Monoclinic Li4AgAu3Te4 from first principles

This crystal was modelled from LiAgS (Cmme) by replacing 75% of the Ag by Au in an ordered pattern, then replacing S by Te.

Method
The geometry is from PBEsol (our DFT code, 420 eV cutoff) under symmetry constraints. Single-point runs followed with the hybrid HSE06 (VASP). Values from r2SCAN (our DFT code) follow a separate relaxation.

Computing times, on virtual CPUs of a shared AMD EPYC server
Method | k-points | One run
PBEsol (our DFT code) | 5×4×4 | 67 s on 1 CPU
r2SCAN (our DFT code) | 5×4×4 | 49 s on 1 CPU
RS-DDH (our DFT code) | 3×3×3 | 47 s on 2 CPUs
HSE06 (VASP) | 3×3×3 | not given
One run is the wall time to compute the 12-atom cell from scratch, at fixed geometry with those k-points, plus any analysis of its bands, orbitals and charges, which differs between methods. One run of RS-DDH (our DFT code) leaves out the run for its permittivity.

The cell's proportions changed by 48% as it relaxed. A machine-learned potential finds that this structure, once disturbed, distorts and gains at least 11 meV per atom. Spin-orbit coupling is left out of the properties listed below, though the crystal holds Te.

Structure
data_Li4AgAu3Te4
_symmetry_space_group_name_H-M 'C2/m'
_symmetry_Int_Tables_number 12
_cell_length_a 11.932
_cell_length_b 8.31
_cell_length_c 7.626
_cell_angle_alpha 90
_cell_angle_beta 127.96
_cell_angle_gamma 90
loop_
_atom_site_label
_atom_site_fract_x
_atom_site_fract_y
_atom_site_fract_z
Li1 0.2396 0.2426 0.236
Te1 0.3128 0 0.5693
Te2 0.8101 0 0.0649
Au1 0 0 0
Au2 0 0.5 0.5
Au3 0 0.5 0
Ag1 0 0 0.5

Stability
At 0 K, PBEsol finds a vibration that is very soft or unstable.

Properties
Method | Band gap (eV) | Formation energy (eV/atom) | Volume per atom (Å³) | Bulk modulus (GPa)
PBEsol | 0.77 | −0.426 | 24.84 | 24
HSE06 | 1.59 | n/a | n/a | n/a
r2SCAN | 1.84 | −0.555 | 26.87 | n/a

In PBEsol the gap is indirect; the valence edge is mainly Te p. HLE17 in the program VASP has no result, as it failed a test of convergence. The hybrid HSE06 in our DFT code has no result, as it relaxes the crystal to another structure.